Relaxed structures: FeAl2B2

One point defect at a time was put into FeAl2B2: B-on-Fe antisite; B interstitial. The perfect cell has 40 atoms. Its lattice was held, and the atoms relaxed.

A neutral B-on-Fe antisite in FeAl2B2 (P4/mbm), 40-atom cell, spin-polarized, relaxed in PBEsol:
40
Lattice="-5.4898 5.4898 0 5.4898 5.4898 0 5.4898 0 -6.2701" pbc="T T T"
Al 4.472 1.705 -4.69
Al 6.502 3.737 -4.699
Al 0.997 3.764 -4.679
Al 3.743 4.46 -4.713
Al 7.202 6.503 -4.674
Al 4.467 7.2 -4.676
Al 3.783 9.975 -4.707
Al 1.773 6.528 -4.613
Fe 2.748 2.748 -3.15
Fe 5.483 5.474 -3.174
B -2.128 6.075 -3.155
B 4.866 3.348 -3.148
B 2.136 4.864 -3.135
Fe -0.007 5.474 -3.11
B 3.362 6.075 -3.129
B 0.588 7.623 -3.138
B 6.078 7.623 -3.145
Fe 2.748 8.238 -3.133
B 4.866 8.838 -3.136
B 2.136 10.354 -3.149
Al 1.773 1.038 -1.671
Al 1.012 3.737 -1.584
Al -1.747 4.46 -1.571
Al 3.783 4.485 -1.576
Al 1.712 6.503 -1.61
Al -1.022 7.2 -1.607
Al 4.472 7.195 -1.594
Al 0.997 9.254 -1.605
B 0.632 2.052 -0.007
Fe 2.769 2.771 -0.007
B -0.603 3.287 -0.007
B -3.427 4.95 -0.007
B 2.17 4.872 -0.007
Fe -0.014 5.454 -0.007
B -5.075 5.749 -0.007
B -2.152 6.099 -0.007
B 3.218 6.169 -0.007
B 0.607 7.659 -0.007
Fe 2.721 8.226 -0.007
B -0.666 8.717 -0.007

A neutral B interstitial in FeAl2B2 (P4/mbm), 40-atom cell, spin-polarized, relaxed in PBEsol (doubtful: the result may have an error that comes from the set-up or the analysis):
{"group": "Imm2", "cell": {"a": 7.764, "b": 12.54, "c": 7.764}, "sites": [["Al", "4d", 0, 0.1222, 0.8272], ["Al", "4d", 0, 0.124, 0.1967], ["Al", "4d", 0, 0.3424, 0.8246], ["Al", "4d", 0, 0.3743, 0.1997], ["Al", "8e", 0.183, 0.1266, 0.5106], ["Al", "8e", 0.1841, 0.374, 0.51], ["B", "2a", 0, 0, 0.4011], ["B", "2a", 0, 0, 0.6209], ["B", "2b", 0, 0.5, 0.4039], ["B", "2b", 0, 0.5, 0.6225], ["B", "2b", 0, 0.5, 0.8391], ["B", "4c", 0.1113, 0, 0.0133], ["B", "4c", 0.115, 0.5, 0.02], ["B", "4d", 0, 0.2458, 0.614], ["B", "4d", 0, 0.2498, 0.3962], ["B", "8e", 0.1126, 0.2477, 0.0191], ["Fe", "4c", 0.2451, 0.5, 0.7636], ["Fe", "4c", 0.2491, 0.5, 0.259], ["Fe", "8e", 0.2472, 0.2529, 0.261]]}
